Relaxed structures: Ag2Cu3Al2

A uniaxial stress strained Ag2Cu3Al2 along [001]. Positive strain is tensile. Indices refer to the conventional cell of the ordered crystal (C2/m). The atoms and the rest of the lattice relaxed, so that the only stress is the imposed one.

Ag2Cu3Al2 (C2/m), relaxed in r2SCAN (our DFT code):
{"group": "C2/m", "cell": {"a": 9.244, "b": 2.965, "c": 7.141, "beta": 93.28}, "sites": [["Ag", "4i", 0.132, 0, 0.4124], ["Al", "4i", 0.0952, 0.5, 0.7469], ["Cu", "2a", 0, 0, 0], ["Cu", "4i", 0.2008, 0.5, 0.1176]]}

Ag2Cu3Al2 (C2/m), relaxed in PBEsol (our DFT code):
{"group": "C2/m", "cell": {"a": 9.191, "b": 3.046, "c": 6.897, "beta": 94.76}, "sites": [["Ag", "4i", 0.1327, 0, 0.4116], ["Al", "4i", 0.0932, 0.5, 0.7425], ["Cu", "2a", 0, 0, 0], ["Cu", "4i", 0.2023, 0.5, 0.1175]]}

Ag2Cu3Al2 (C2/m), relaxed in r2SCAN+SOC (our DFT code):
{"group": "C2/m", "cell": {"a": 9.24, "b": 2.97, "c": 7.129, "beta": 93.37}, "sites": [["Ag", "4i", 0.132, 0, 0.4124], ["Al", "4i", 0.0951, 0.5, 0.7467], ["Cu", "2a", 0, 0, 0], ["Cu", "4i", 0.2009, 0.5, 0.1176]]}

Ag2Cu3Al2 (C2/m), relaxed in HSE06 (our DFT code):
{"group": "C2/m", "cell": {"a": 9.476, "b": 2.933, "c": 7.222, "beta": 93.61}, "sites": [["Ag", "4i", 0.1309, 0, 0.4149], ["Al", "4i", 0.0962, 0.5, 0.7466], ["Cu", "2a", 0, 0, 0], ["Cu", "4i", 0.201, 0.5, 0.1197]]}

Ag2Cu3Al2 (C2/m), relaxed in HSE12 (our DFT code):
{"group": "C2/m", "cell": {"a": 9.477, "b": 2.929, "c": 7.225, "beta": 93.6}, "sites": [["Ag", "4i", 0.1309, 0, 0.4152], ["Al", "4i", 0.0962, 0.5, 0.7469], ["Cu", "2a", 0, 0, 0], ["Cu", "4i", 0.2009, 0.5, 0.1198]]}

Ag2Cu3Al2 (C2/m), relaxed in vdW-DF (SIESTA):
{"group": "C2/m", "cell": {"a": 9.554, "b": 3.046, "c": 7.405, "beta": 93.29}, "sites": [["Ag", "4i", 0.132, 0, 0.4134], ["Al", "4i", 0.0951, 0.5, 0.7478], ["Cu", "2a", 0, 0, 0], ["Cu", "4i", 0.2014, 0.5, 0.1191]]}

Ag2Cu3Al2 (C2/m), -1% uniaxial strain along [001], relaxed in r2SCAN (our DFT code):
{"group": "C2/m", "cell": {"a": 9.268, "b": 2.987, "c": 7.068, "beta": 93.92}, "sites": [["Ag", "4i", 0.1319, 0, 0.4125], ["Al", "4i", 0.0951, 0.5, 0.7467], ["Cu", "2a", 0, 0, 0], ["Cu", "4i", 0.2009, 0.5, 0.1176]]}

Ag2Cu3Al2 (C2/m), -1% uniaxial strain along [001], relaxed in PBEsol (our DFT code):
{"group": "C2/m", "cell": {"a": 9.206, "b": 3.069, "c": 6.83, "beta": 95.1}, "sites": [["Ag", "4i", 0.1328, 0, 0.4117], ["Al", "4i", 0.0929, 0.5, 0.7418], ["Cu", "2a", 0, 0, 0], ["Cu", "4i", 0.2024, 0.5, 0.1174]]}

Ag2Cu3Al2 (C2/m), -1% uniaxial strain along [001], relaxed in HSE06 (our DFT code):
{"group": "C2/m", "cell": {"a": 9.499, "b": 2.949, "c": 7.146, "beta": 93.92}, "sites": [["Ag", "4i", 0.1309, 0, 0.4151], ["Al", "4i", 0.0963, 0.5, 0.7459], ["Cu", "2a", 0, 0, 0], ["Cu", "4i", 0.2009, 0.5, 0.1193]]}

Ag2Cu3Al2 (C2/m), -1% uniaxial strain along [001], relaxed in vdW-DF (SIESTA):
{"group": "C2/m", "cell": {"a": 9.599, "b": 3.063, "c": 7.328, "beta": 93.95}, "sites": [["Ag", "4i", 0.1317, 0, 0.4138], ["Al", "4i", 0.0955, 0.5, 0.748], ["Cu", "2a", 0, 0, 0], ["Cu", "4i", 0.2013, 0.5, 0.119]]}

Ag2Cu3Al2 (C2/m), -2% uniaxial strain along [001], relaxed in r2SCAN (our DFT code):
{"group": "C2/m", "cell": {"a": 9.292, "b": 3.012, "c": 6.996, "beta": 94.6}, "sites": [["Ag", "4i", 0.1319, 0, 0.4126], ["Al", "4i", 0.0946, 0.5, 0.7463], ["Cu", "2a", 0, 0, 0], ["Cu", "4i", 0.2014, 0.5, 0.1177]]}

Ag2Cu3Al2 (C2/m), -2% uniaxial strain along [001], relaxed in PBEsol (our DFT code):
{"group": "C2/m", "cell": {"a": 9.197, "b": 3.105, "c": 6.761, "beta": 95.58}, "sites": [["Ag", "4i", 0.1331, 0, 0.4117], ["Al", "4i", 0.0921, 0.5, 0.7411], ["Cu", "2a", 0, 0, 0], ["Cu", "4i", 0.203, 0.5, 0.1175]]}

Ag2Cu3Al2 (C2/m), -2% uniaxial strain along [001], relaxed in HSE06 (our DFT code):
{"group": "C2/m", "cell": {"a": 9.512, "b": 2.971, "c": 7.073, "beta": 94.32}, "sites": [["Ag", "4i", 0.131, 0, 0.4152], ["Al", "4i", 0.096, 0.5, 0.7455], ["Cu", "2a", 0, 0, 0], ["Cu", "4i", 0.201, 0.5, 0.1192]]}

Ag2Cu3Al2 (C2/m), -2% uniaxial strain along [001], relaxed in vdW-DF (SIESTA):
{"group": "C2/m", "cell": {"a": 9.641, "b": 3.08, "c": 7.254, "beta": 94.67}, "sites": [["Ag", "4i", 0.1315, 0, 0.4141], ["Al", "4i", 0.0954, 0.5, 0.7479], ["Cu", "2a", 0, 0, 0], ["Cu", "4i", 0.2016, 0.5, 0.1193]]}

Ag2Cu3Al2 (C2/m), -3% uniaxial strain along [001], relaxed in r2SCAN (our DFT code):
{"group": "C2/m", "cell": {"a": 9.32, "b": 3.033, "c": 6.922, "beta": 95.1}, "sites": [["Ag", "4i", 0.1319, 0, 0.4128], ["Al", "4i", 0.0943, 0.5, 0.7456], ["Cu", "2a", 0, 0, 0], ["Cu", "4i", 0.2016, 0.5, 0.1177]]}

Ag2Cu3Al2 (C2/m), -3% uniaxial strain along [001], relaxed in PBEsol (our DFT code) (doubtful: it relaxed to a cell whose proportions differ from the given one's by over 8%):
{"group": "C2/m", "cell": {"a": 9.037, "b": 3.203, "c": 6.69, "beta": 95.61}, "sites": [["Ag", "4i", 0.1342, 0, 0.4109], ["Al", "4i", 0.0896, 0.5, 0.7404], ["Cu", "2a", 0, 0, 0], ["Cu", "4i", 0.2047, 0.5, 0.1177]]}

Ag2Cu3Al2 (C2/m), -3% uniaxial strain along [001], relaxed in r2SCAN+SOC (our DFT code):
{"group": "C2/m", "cell": {"a": 9.323, "b": 3.035, "c": 6.912, "beta": 95.17}, "sites": [["Ag", "4i", 0.1319, 0, 0.4128], ["Al", "4i", 0.0942, 0.5, 0.7453], ["Cu", "2a", 0, 0, 0], ["Cu", "4i", 0.2017, 0.5, 0.1178]]}

Ag2Cu3Al2 (C2/m), -3% uniaxial strain along [001], relaxed in HSE06 (our DFT code):
{"group": "C2/m", "cell": {"a": 9.484, "b": 3.019, "c": 6.999, "beta": 95.16}, "sites": [["Ag", "4i", 0.1313, 0, 0.415], ["Al", "4i", 0.0946, 0.5, 0.7453], ["Cu", "2a", 0, 0, 0], ["Cu", "4i", 0.2021, 0.5, 0.1197]]}

Ag2Cu3Al2 (C2/m), -3% uniaxial strain along [001], relaxed in HSE12 (our DFT code):
{"group": "C2/m", "cell": {"a": 9.504, "b": 3.008, "c": 7.0, "beta": 95.17}, "sites": [["Ag", "4i", 0.1313, 0, 0.4154], ["Al", "4i", 0.0946, 0.5, 0.7454], ["Cu", "2a", 0, 0, 0], ["Cu", "4i", 0.2021, 0.5, 0.12]]}

Ag2Cu3Al2 (C2/m), -3% uniaxial strain along [001], relaxed in vdW-DF (SIESTA):
{"group": "C2/m", "cell": {"a": 9.673, "b": 3.102, "c": 7.177, "beta": 95.21}, "sites": [["Ag", "4i", 0.1314, 0, 0.4147], ["Al", "4i", 0.0952, 0.5, 0.7475], ["Cu", "2a", 0, 0, 0], ["Cu", "4i", 0.2018, 0.5, 0.1194]]}

Ag2Cu3Al2 (C2/m), -3% uniaxial strain along [001], other dimensions held, relaxed in r2SCAN (our DFT code):
{"group": "C2/m", "cell": {"a": 9.244, "b": 2.966, "c": 6.926, "beta": 93.16}, "sites": [["Ag", "4i", 0.1321, 0, 0.4137], ["Al", "4i", 0.0954, 0.5, 0.7452], ["Cu", "2a", 0, 0, 0], ["Cu", "4i", 0.2005, 0.5, 0.1178]]}

Ag2Cu3Al2 (C2/m), -3% uniaxial strain along [001], other dimensions held, relaxed in PBEsol (our DFT code):
{"group": "C2/m", "cell": {"a": 9.188, "b": 3.046, "c": 6.692, "beta": 94.61}, "sites": [["Ag", "4i", 0.1329, 0, 0.4129], ["Al", "4i", 0.093, 0.5, 0.7409], ["Cu", "2a", 0, 0, 0], ["Cu", "4i", 0.2022, 0.5, 0.1177]]}

Ag2Cu3Al2 (C2/m), -3% uniaxial strain along [001], other dimensions held, relaxed in HSE06 (our DFT code):
{"group": "C2/m", "cell": {"a": 9.473, "b": 2.935, "c": 7.002, "beta": 93.51}, "sites": [["Ag", "4i", 0.1312, 0, 0.416], ["Al", "4i", 0.0966, 0.5, 0.7447], ["Cu", "2a", 0, 0, 0], ["Cu", "4i", 0.2004, 0.5, 0.1192]]}

Ag2Cu3Al2 (C2/m), -3% uniaxial strain along [001], other dimensions held, relaxed in vdW-DF (SIESTA):
{"group": "C2/m", "cell": {"a": 9.556, "b": 3.046, "c": 7.181, "beta": 93.18}, "sites": [["Ag", "4i", 0.1319, 0, 0.4151], ["Al", "4i", 0.0959, 0.5, 0.7466], ["Cu", "2a", 0, 0, 0], ["Cu", "4i", 0.2008, 0.5, 0.1192]]}
